Computed properties of Eu2Pt6Si (C2/m)

Eu2Pt6Si was built from Ca2Pt6Si (C2/m) by replacing Ca by Eu.

Structure relaxed by PBEsol in a DFT program. Also run on that structure: the hybrid HSE06. Relaxed separately: the machine-learned potential PET-OMat-S and r2SCAN.

Computing times, on virtual CPUs of a shared Intel Xeon server
Method | k-points | One run
PBEsol | 7×7×6 | 1.9 min on 2 CPUs
r2SCAN | 7×7×6 | 2.5 min on 2 CPUs
HSE06 | 7×7×6 | 2.6 min on 16 CPUs
HISS | 7×7×6 | 2.3 min on 16 CPUs
PET-OMat-S | n/a | under 1 s on 1 CPU
One run is the wall time to compute the 9-atom cell from scratch, at fixed geometry with those k-points, plus any analysis of its bands, orbitals and charges, which differs between methods.

PBEsol: Without U the 4f levels lie too near the Fermi level. HSE06: An open 4f shell can settle in one of several states, which need not be the lowest. r2SCAN: Without U the 4f levels lie too near the Fermi level. HSE06 tends to make a metal's bands too wide and its moments too large, so a GGA is often nearer to measurement. The density of states is a broadened average over interpolated bands, and can be 20% or more from the value at the Fermi level itself. Bulk Eu2Pt6Si was computed with parallel spins. At its relaxed geometry under PBEsol, the lower of two antiparallel starts ends within 15 meV per magnetic atom, so the true order is left open.

Property | Method and value
Formation energy (eV/atom) | PBEsol gives −0.878, PET-OMat-S gives −0.865, r2SCAN gives −0.937
Spin moment per atom (μB) | PBEsol gives 1.47, HSE06 gives 1.54, r2SCAN gives 1.49
Volume per atom (Å³) | PBEsol gives 17.74, PET-OMat-S gives 18.58, r2SCAN gives 18.20
Bulk modulus (GPa) | PBEsol gives 168, PET-OMat-S gives 140
Density of states at E_F (states/eV per atom) | PBEsol gives 2.22, HSE06 gives 0.49, r2SCAN gives 1.44
Shear modulus (GPa) | PBEsol gives 58, PET-OMat-S gives 47

It has no band gap in PBEsol, and the states at the Fermi level are mainly Eu f. It has none in HSE06 or HISS either.

At 0 K, PBEsol finds no imaginary vibration at the zone centre.

The crystal is monoclinic, C2/m (No. 12), with a = 9.648 Å, b = 5.593 Å, c = 6.109 Å, β = 104.4°. Its sites are Si 2a (0, 0, 0); Eu 4i (0.357, 0, 0.146); Pt 4i (0.118, 0, 0.695), 8j (0.135, 0.255, 0.309).